Computed properties of ScNi4Cu (F-43m)

The starting structure is a calculated one from the Open Quantum Materials Database.

We optimised the atoms and lattice with plane-wave r2SCAN in our DFT code, keeping the symmetry. For comparison we relaxed it with the hybrid HSE06 (our DFT code), PBEsol (our DFT code) and the machine-learned potential MACE-MPA-0.

Computing times, on virtual CPUs of a shared AMD EPYC server
Method | k-points | One run
r2SCAN (our DFT code) | 9×9×9 | 34 s on 1 CPU
r2SCAN (VASP) | 9×9×9 | not given
PBEsol (our DFT code) | 9×9×9 | 18 s on 1 CPU
mBEEF (VASP) | 9×9×9 | not given
r2SCAN+rVV10 (our DFT code) | 9×9×9 | 17 s on 1 CPU
HISS (our DFT code) | 7×7×7 | 33 s on 4 CPUs
HSE06 (our DFT code) | 7×7×7 | 33 s on 4 CPUs
MACE-MPA-0 | n/a | under 1 s on 1 CPU
One run is the wall time to compute the 6-atom cell from scratch, at fixed geometry with those k-points, plus any analysis of its bands, orbitals and charges, which differs between methods.

The properties listed below are for a state with no moment on Ni. HSE06 tends to make a metal's bands too wide and its moments too large, so a GGA is often nearer to measurement. The density of states is a broadened average over interpolated bands, and can be 20% or more from the value at the Fermi level itself.

{"space_group": "F-43m (No. 216)", "abc_angstrom": [6.645, 6.645, 6.645], "angles": [90, 90, 90], "sites": [["Sc", "4a", 0, 0, 0], ["Ni", "16e", 0.1243, 0.1243, 0.6243], ["Cu", "4c", 0.25, 0.25, 0.25]]}

At 0 K, r2SCAN finds no imaginary vibration at the zone centre.

Property | r2SCAN | HSE06 | PBEsol | MACE-MPA-0
Formation energy (eV/atom) | −0.278 | −0.232 | −0.313 | −0.310
Volume per atom (Å³) | 12.22 | 12.33 | 12.08 | 12.73
Bulk modulus (GPa) | n/a | 164 | 178 | 154
Density of states at E_F (states/eV per atom) | 1.00 | 0.44 | 1.04 | n/a
Shear modulus (GPa) | n/a | n/a | 86 | 69
Debye temperature from elasticity (K) | n/a | n/a | 480 | 432
Highest phonon at Γ (cm⁻¹) | 395 | 388 | 405 | 339

It has no band gap in r2SCAN, and the states at the Fermi level are mainly Ni d. It has none in HISS or HSE06 either.